Computed properties of Nb3W2Mo (P3m1)

The starting structure is that of Nb (Im-3m), with 1/6 of the Nb replaced by Mo and 1/3 of the Nb replaced by W in one ordered arrangement.

How was it computed?
Structure relaxed by PBE in the program GPAW. Relaxed separately: the machine-learned potential MACE-MPA-0.

Computing times, on virtual CPUs of a shared server
Method | k-points | One run
PBE (GPAW) | 10×10×7 | 2.8 min on 2 CPUs
MACE-MPA-0 | n/a | under 1 s on 1 CPU
One run is the wall time to compute the 6-atom cell from scratch, at fixed geometry with those k-points, plus any analysis of its bands, orbitals and charges, which differs between methods.

The density of states is a broadened average over interpolated bands, and can be 20% or more from the value at the Fermi level itself.

Where are the atoms?
The crystal is trigonal (P3m1). Its primitive cell in JSON:
{"lattice_angstrom": [[4.5643, 0.0, 0.0], [-2.2821, 3.9528, 0.0], [0.0, 0.0, 5.6043]], "species": ["Nb", "Nb", "Nb", "Mo", "W", "W"], "fractional": [[0.0, 0.0, 0.9967], [0.3333, 0.6667, 0.1684], [0.0, 0.0, 0.5004], [0.6667, 0.3333, 0.8309], [0.6667, 0.3333, 0.3349], [0.3333, 0.6667, 0.6686]]}

What does the calculation predict?
Method | Formation energy (eV/atom) | Volume per atom (Å³) | Bulk modulus (GPa) | Density of states at E_F (states/eV per atom)
PBE | −0.062 | 16.85 | n/a | 0.65
MACE-MPA-0 | −0.059 | 16.95 | 270 | n/a

It has no band gap in PBE, and the states at the Fermi level are mainly Nb d and W d.

What is known of its stability?
At 0 K, MACE-MPA-0 finds no imaginary vibration in a supercell of 48 atoms.